Relaxed structures: MgHg3Te4

In MgHg3Te4, one Hg atom in 12 (site 1 of 2) was replaced by Ga or Cd. All runs used one cell of 32 atoms, in which the atoms and the lattice relaxed.

MgHg3Te4 (I-42m), relaxed in N12 (VASP):
{"group": "I-42m", "cell": {"a": 6.534, "c": 13.038}, "sites": [["Hg", "2b", 0, 0, 0.5], ["Hg", "4d", 0, 0.5, 0.25], ["Mg", "2a", 0, 0, 0], ["Te", "8i", 0.2464, 0.2464, 0.8768]]}

MgHg3Te4 (I-42m), relaxed in r2SCAN+D3(BJ) (our DFT code):
{"group": "I-42m", "cell": {"a": 6.509, "c": 12.991}, "sites": [["Hg", "2b", 0, 0, 0.5], ["Hg", "4d", 0, 0.5, 0.25], ["Mg", "2a", 0, 0, 0], ["Te", "8i", 0.2468, 0.2468, 0.8765]]}

MgHg3Te4 (I-42m), relaxed in HISS (our DFT code):
{"group": "I-42m", "cell": {"a": 6.499, "c": 13.005}, "sites": [["Hg", "2b", 0, 0, 0.5], ["Hg", "4d", 0, 0.5, 0.25], ["Mg", "2a", 0, 0, 0], ["Te", "8i", 0.2482, 0.2482, 0.8759]]}

Ga substituting for Hg (site 1 of 2) in MgHg3Te4 (I-42m), 1 in 12, relaxed in r2SCAN (our DFT code):
{"group": "I-4m2", "cell": {"a": 9.256, "c": 26.18}, "sites": [["Ga", "2b", 0, 0, 0.5], ["Hg", "2a", 0, 0, 0], ["Hg", "2c", 0, 0.5, 0.25], ["Hg", "2d", 0, 0.5, 0.75], ["Hg", "16j", 0.2462, 0.2518, 0.6249], ["Mg", "4e", 0, 0, 0.2471], ["Mg", "4f", 0, 0.5, 0.0007], ["Te", "8i", 0, 0.2401, 0.4409], ["Te", "8i", 0, 0.2446, 0.6895], ["Te", "8i", 0, 0.2503, 0.1864], ["Te", "8i", 0, 0.2542, 0.9392]]}

Ga substituting for Hg (site 1 of 2) in MgHg3Te4 (I-42m), 1 in 12, relaxed in PBEsol (our DFT code):
{"group": "I-4m2", "cell": {"a": 9.187, "c": 25.915}, "sites": [["Ga", "2b", 0, 0, 0.5], ["Hg", "2a", 0, 0, 0], ["Hg", "2c", 0, 0.5, 0.25], ["Hg", "2d", 0, 0.5, 0.75], ["Hg", "16j", 0.2462, 0.2516, 0.6248], ["Mg", "4e", 0, 0, 0.2469], ["Mg", "4f", 0, 0.5, 0.0007], ["Te", "8i", 0, 0.24, 0.4403], ["Te", "8i", 0, 0.2458, 0.6892], ["Te", "8i", 0, 0.2518, 0.1861], ["Te", "8i", 0, 0.253, 0.9389]]}

Ga substituting for Hg (site 1 of 2) in MgHg3Te4 (I-42m), 1 in 12, relaxed in N12 (VASP):
{"group": "I-4m2", "cell": {"a": 9.234, "c": 26.098}, "sites": [["Ga", "2b", 0, 0, 0.5], ["Hg", "2a", 0, 0, 0], ["Hg", "2c", 0, 0.5, 0.25], ["Hg", "2d", 0, 0.5, 0.75], ["Hg", "16j", 0.2461, 0.2515, 0.6248], ["Mg", "4e", 0, 0, 0.2471], ["Mg", "4f", 0, 0.5, 0.0005], ["Te", "8i", 0, 0.2408, 0.4411], ["Te", "8i", 0, 0.2439, 0.6896], ["Te", "8i", 0, 0.2495, 0.1866], ["Te", "8i", 0, 0.2549, 0.9393]]}

Ga substituting for Hg (site 1 of 2) in MgHg3Te4 (I-42m), 1 in 12, relaxed in HSE06 (our DFT code):
{"group": "I-4m2", "cell": {"a": 9.247, "c": 26.168}, "sites": [["Ga", "2b", 0, 0, 0.5], ["Hg", "2a", 0, 0, 0], ["Hg", "2c", 0, 0.5, 0.25], ["Hg", "2d", 0, 0.5, 0.75], ["Hg", "16j", 0.2467, 0.2513, 0.625], ["Mg", "4e", 0, 0, 0.2475], ["Mg", "4f", 0, 0.5, 0.5], ["Te", "8i", 0, 0.2413, 0.4408], ["Te", "8i", 0, 0.2453, 0.6891], ["Te", "8i", 0, 0.2503, 0.1865], ["Te", "8i", 0, 0.2533, 0.9387]]}

Cd substituting for Hg (site 1 of 2) in MgHg3Te4 (I-42m), 1 in 12, relaxed in r2SCAN (our DFT code):
{"group": "I-4m2", "cell": {"a": 9.265, "c": 26.122}, "sites": [["Cd", "2b", 0, 0, 0.5], ["Hg", "2a", 0, 0, 0], ["Hg", "2c", 0, 0.5, 0.25], ["Hg", "2d", 0, 0.5, 0.75], ["Hg", "16j", 0.2499, 0.25, 0.8751], ["Mg", "4e", 0, 0, 0.2499], ["Mg", "4f", 0, 0.5, 0.0004], ["Te", "8i", 0, 0.2469, 0.6882], ["Te", "8i", 0, 0.2471, 0.1881], ["Te", "8i", 0, 0.2523, 0.4384], ["Te", "8i", 0, 0.2532, 0.9383]]}

Cd substituting for Hg (site 1 of 2) in MgHg3Te4 (I-42m), 1 in 12, relaxed in PBEsol (our DFT code):
{"group": "I-4m2", "cell": {"a": 9.191, "c": 25.895}, "sites": [["Cd", "2b", 0, 0, 0.5], ["Hg", "2a", 0, 0, 0], ["Hg", "2c", 0, 0.5, 0.25], ["Hg", "2d", 0, 0.5, 0.75], ["Hg", "16j", 0.2499, 0.25, 0.6249], ["Mg", "4e", 0, 0, 0.2498], ["Mg", "4f", 0, 0.5, 0.0003], ["Te", "8i", 0, 0.2482, 0.688], ["Te", "8i", 0, 0.2484, 0.1878], ["Te", "8i", 0, 0.2511, 0.4382], ["Te", "8i", 0, 0.2519, 0.938]]}

Cd substituting for Hg (site 1 of 2) in MgHg3Te4 (I-42m), 1 in 12, relaxed in N12 (VASP):
{"group": "I-4m2", "cell": {"a": 9.239, "c": 26.039}, "sites": [["Cd", "2b", 0, 0, 0.5], ["Hg", "2a", 0, 0, 0], ["Hg", "2c", 0, 0.5, 0.25], ["Hg", "2d", 0, 0.5, 0.75], ["Hg", "16j", 0.2496, 0.2499, 0.6249], ["Mg", "4e", 0, 0, 0.2496], ["Mg", "4f", 0, 0.5, 0.0005], ["Te", "8i", 0, 0.246, 0.6885], ["Te", "8i", 0, 0.2466, 0.1881], ["Te", "8i", 0, 0.2525, 0.4388], ["Te", "8i", 0, 0.254, 0.9385]]}

Cd substituting for Hg (site 1 of 2) in MgHg3Te4 (I-42m), 1 in 12, relaxed in r2SCAN+D3(BJ) (our DFT code):
{"group": "I-4m2", "cell": {"a": 9.208, "c": 25.955}, "sites": [["Cd", "2b", 0, 0, 0.5], ["Hg", "2a", 0, 0, 0], ["Hg", "2c", 0, 0.5, 0.25], ["Hg", "2d", 0, 0.5, 0.75], ["Hg", "16j", 0.2499, 0.25, 0.8751], ["Mg", "4e", 0, 0, 0.2499], ["Mg", "4f", 0, 0.5, 0.0004], ["Te", "8i", 0, 0.2467, 0.6883], ["Te", "8i", 0, 0.2469, 0.1882], ["Te", "8i", 0, 0.2525, 0.4385], ["Te", "8i", 0, 0.2534, 0.9384]]}

Cd substituting for Hg (site 1 of 2) in MgHg3Te4 (I-42m), 1 in 12, relaxed in HISS (our DFT code):
{"group": "I-4m2", "cell": {"a": 9.195, "c": 25.997}, "sites": [["Cd", "2b", 0, 0, 0.5], ["Hg", "2a", 0, 0, 0], ["Hg", "2c", 0, 0.5, 0.25], ["Hg", "2d", 0, 0.5, 0.75], ["Hg", "16j", 0.2498, 0.2499, 0.875], ["Mg", "4e", 0, 0, 0.25], ["Mg", "4f", 0, 0.5, 0.0003], ["Te", "8i", 0, 0.2481, 0.188], ["Te", "8i", 0, 0.2482, 0.6879], ["Te", "8i", 0, 0.2519, 0.4379], ["Te", "8i", 0, 0.252, 0.938]]}

Cd substituting for Hg (site 1 of 2) in MgHg3Te4 (I-42m), 1 in 12, relaxed in HSE06 (our DFT code):
{"group": "I-4m2", "cell": {"a": 9.248, "c": 26.141}, "sites": [["Cd", "2b", 0, 0, 0.5], ["Hg", "2a", 0, 0, 0], ["Hg", "2c", 0, 0.5, 0.25], ["Hg", "2d", 0, 0.5, 0.75], ["Hg", "16j", 0.2499, 0.2499, 0.875], ["Mg", "4e", 0, 0, 0.25], ["Mg", "4f", 0, 0.5, 0.0003], ["Te", "8i", 0, 0.2474, 0.1881], ["Te", "8i", 0, 0.2474, 0.6881], ["Te", "8i", 0, 0.2524, 0.4382], ["Te", "8i", 0, 0.2527, 0.9382]]}
